Relaxed structures: Fe2AlGe

One point defect at a time was put into Fe2AlGe: Al-on-Fe antisite; Al-on-Ge antisite (site 2 of 2); He interstitial. The perfect cell has 32 atoms. Its lattice was held, and the atoms relaxed.

Fe2AlGe (Pm-3m), relaxed in r2SCAN:
{"group": "Pm-3m", "cell": {"a": 5.674}, "sites": [["Al", "1a", 0, 0, 0], ["Al", "3d", 0, 0, 0.5], ["Fe", "8g", 0.2552, 0.2552, 0.2552], ["Ge", "1b", 0.5, 0.5, 0.5], ["Ge", "3c", 0, 0.5, 0.5]]}

Fe2AlGe (Pm-3m), relaxed in PBEsol:
{"group": "Pm-3m", "cell": {"a": 5.669}, "sites": [["Al", "1a", 0, 0, 0], ["Al", "3d", 0, 0, 0.5], ["Fe", "8g", 0.2552, 0.2552, 0.2552], ["Ge", "1b", 0.5, 0.5, 0.5], ["Ge", "3c", 0, 0.5, 0.5]]}

A neutral Al-on-Fe antisite in Fe2AlGe (Pm-3m), 32-atom cell, relaxed in r2SCAN:
{"group": "R3m", "cell": {"a": 8.024, "c": 19.654}, "sites": [["Al", "3a", 0, 0, 0.0058], ["Al", "3a", 0, 0, 0.4992], ["Al", "3a", 0, 0, 0.8757], ["Al", "9b", 0.0156, 0.5078, 0.2519], ["Al", "9b", 0.1679, 0.3357, 0.083], ["Fe", "3a", 0, 0, 0.1265], ["Fe", "3a", 0, 0, 0.372], ["Fe", "3a", 0, 0, 0.627], ["Fe", "9b", 0.0065, 0.5033, 0.3757], ["Fe", "9b", 0.0068, 0.5034, 0.8756], ["Fe", "9b", 0.1674, 0.3349, 0.956], ["Fe", "9b", 0.1743, 0.3486, 0.4598], ["Ge", "3a", 0, 0, 0.2503], ["Ge", "3a", 0, 0, 0.7448], ["Ge", "9b", 0.0011, 0.5006, 0.0001], ["Ge", "9b", 0.1744, 0.3488, 0.8309]]}

A neutral Al-on-Fe antisite in Fe2AlGe (Pm-3m), 32-atom cell, relaxed in PBEsol:
{"group": "R3m", "cell": {"a": 8.017, "c": 19.637}, "sites": [["Al", "3a", 0, 0, 0.0056], ["Al", "3a", 0, 0, 0.4989], ["Al", "3a", 0, 0, 0.8758], ["Al", "9b", 0.0149, 0.5075, 0.2518], ["Al", "9b", 0.1682, 0.3364, 0.0829], ["Fe", "3a", 0, 0, 0.1266], ["Fe", "3a", 0, 0, 0.3717], ["Fe", "3a", 0, 0, 0.6271], ["Fe", "9b", 0.0067, 0.5033, 0.3757], ["Fe", "9b", 0.0069, 0.5034, 0.8756], ["Fe", "9b", 0.1673, 0.3346, 0.9558], ["Fe", "9b", 0.1744, 0.3489, 0.4598], ["Ge", "3a", 0, 0, 0.2504], ["Ge", "3a", 0, 0, 0.7453], ["Ge", "9b", 0.0019, 0.501, 0.0002], ["Ge", "9b", 0.1739, 0.3478, 0.831]]}

A neutral Al-on-Ge antisite (site 2 of 2) in Fe2AlGe (Pm-3m), 32-atom cell, spin-polarized, relaxed in r2SCAN:
{"group": "I4/mmm", "cell": {"a": 8.024, "c": 11.347}, "sites": [["Al", "2a", 0, 0, 0], ["Al", "4c", 0, 0.5, 0], ["Al", "4d", 0, 0.5, 0.25], ["Al", "8h", 0.2453, 0.2453, 0], ["Fe", "16n", 0, 0.2396, 0.3731], ["Fe", "16n", 0, 0.2511, 0.129], ["Ge", "2b", 0, 0, 0.5], ["Ge", "4e", 0, 0, 0.2399], ["Ge", "8f", 0.25, 0.25, 0.25]]}

A neutral Al-on-Ge antisite (site 2 of 2) in Fe2AlGe (Pm-3m), 32-atom cell, spin-polarized, relaxed in PBEsol:
{"group": "I4/mmm", "cell": {"a": 8.017, "c": 11.338}, "sites": [["Al", "2a", 0, 0, 0], ["Al", "4c", 0, 0.5, 0], ["Al", "4d", 0, 0.5, 0.25], ["Al", "8h", 0.2469, 0.2469, 0], ["Fe", "16n", 0, 0.2432, 0.3726], ["Fe", "16n", 0, 0.2489, 0.129], ["Ge", "2b", 0, 0, 0.5], ["Ge", "4e", 0, 0, 0.2449], ["Ge", "8f", 0.25, 0.25, 0.25]]}

A neutral He interstitial in Fe2AlGe (Pm-3m), 32-atom cell, relaxed in r2SCAN:
{"group": "Imm2", "cell": {"a": 8.024, "b": 11.347, "c": 8.024}, "sites": [["Al", "2a", 0, 0, 0.9806], ["Al", "2b", 0, 0.5, 0.0019], ["Al", "4c", 0.2327, 0.5, 0.7506], ["Al", "4c", 0.2482, 0.5, 0.2508], ["Al", "4d", 0, 0.2541, 0.9978], ["Fe", "4d", 0, 0.1305, 0.7479], ["Fe", "4d", 0, 0.1451, 0.2522], ["Fe", "4d", 0, 0.3709, 0.7451], ["Fe", "4d", 0, 0.3738, 0.2554], ["Fe", "8e", 0.2401, 0.1257, 0.4967], ["Fe", "8e", 0.2485, 0.3734, 0.5034], ["Ge", "2a", 0, 0, 0.5231], ["Ge", "2b", 0, 0.5, 0.4987], ["Ge", "4d", 0, 0.253, 0.5027], ["Ge", "8e", 0.2472, 0.247, 0.7505], ["He", "2a", 0, 0, 0.2438]]}

A neutral He interstitial in Fe2AlGe (Pm-3m), 32-atom cell, relaxed in PBEsol:
{"group": "Imm2", "cell": {"a": 8.017, "b": 11.338, "c": 8.017}, "sites": [["Al", "2a", 0, 0, 0.9815], ["Al", "2b", 0, 0.5, 0.0018], ["Al", "4c", 0.2344, 0.5, 0.7508], ["Al", "4c", 0.2485, 0.5, 0.2507], ["Al", "4d", 0, 0.2544, 0.9974], ["Fe", "4d", 0, 0.1306, 0.7478], ["Fe", "4d", 0, 0.1465, 0.2522], ["Fe", "4d", 0, 0.3711, 0.745], ["Fe", "4d", 0, 0.3743, 0.2555], ["Fe", "8e", 0.2399, 0.1257, 0.4967], ["Fe", "8e", 0.2487, 0.3735, 0.5036], ["Ge", "2a", 0, 0, 0.5213], ["Ge", "2b", 0, 0.5, 0.4992], ["Ge", "4d", 0, 0.2531, 0.503], ["Ge", "8e", 0.2469, 0.247, 0.7506], ["He", "2a", 0, 0, 0.2431]]}
